Relaxed structures: HfZr3O8

One point defect at a time was put into HfZr3O8: O interstitial; H interstitial. The perfect cell has 24 atoms. Its lattice was held, and the atoms relaxed.

A neutral O interstitial in HfZr3O8 (I-42m), 24-atom cell, relaxed in PBEsol (Quantum ESPRESSO):
25
Lattice="0 3.5798 -5.1692 0 -3.5798 -5.1692 -7.1596 0 0" pbc="T T T"
O -4.698 -0.581 -8.862
O -1.766 0.168 -8.909
O -5.909 0.177 -8.562
Zr -5.542 -1.764 -7.453
O -3.638 1.918 -6.768
O -3.573 -1.811 -6.719
O -0.175 -1.739 -6.552
O -0.003 1.845 -6.612
O -1.851 0.07 -6.34
O -5.428 -0.048 -6.086
Zr -3.604 -0.002 -5.166
Hf -0.144 0.092 -5.2
Zr -0.126 -3.497 -5.126
O -3.037 1.813 -4.415
O -3.823 -1.808 -4.168
O -7.1 -1.594 -4.054
O -0.078 1.785 -4.031
O -1.861 -0.078 -3.71
O -5.154 0.24 -3.544
Zr -1.855 1.825 -2.706
Zr -5.385 -1.503 -2.584
Zr -1.765 -1.74 -2.541
O -1.767 0.027 -1.19
O -5.443 0.102 -0.951
Hf -3.497 0.057 -0.123

A neutral H interstitial in HfZr3O8 (I-42m), 24-atom cell, relaxed in PBEsol (Quantum ESPRESSO):
25
Lattice="0 3.5798 -5.1692 0 -3.5798 -5.1692 -7.1596 0 0" pbc="T T T"
O -1.946 0 -8.827
O -5.776 0 -8.612
H -6.583 0 -8.017
O -6.974 -1.747 -6.817
O -6.974 1.747 -6.817
O -3.36 -1.83 -6.665
O -3.36 1.83 -6.665
O -1.635 0 -6.271
O -5.186 0 -6.21
Hf -6.981 0 -5.238
Zr -3.385 0 -5.193
O -0.247 -1.783 -4.325
O -0.247 1.783 -4.325
O -3.824 -1.86 -4.193
O -3.824 1.86 -4.193
O -5.619 0 -3.567
O -2.024 0 -3.591
Zr -1.589 -1.799 -2.633
Zr -1.589 1.799 -2.633
Zr -5.094 -1.696 -2.521
Zr -5.094 1.696 -2.521
O -1.593 0 -1.154
O -5.197 0 -1.01
Zr -7.037 0 -0.11
Hf -3.307 0 -0.081
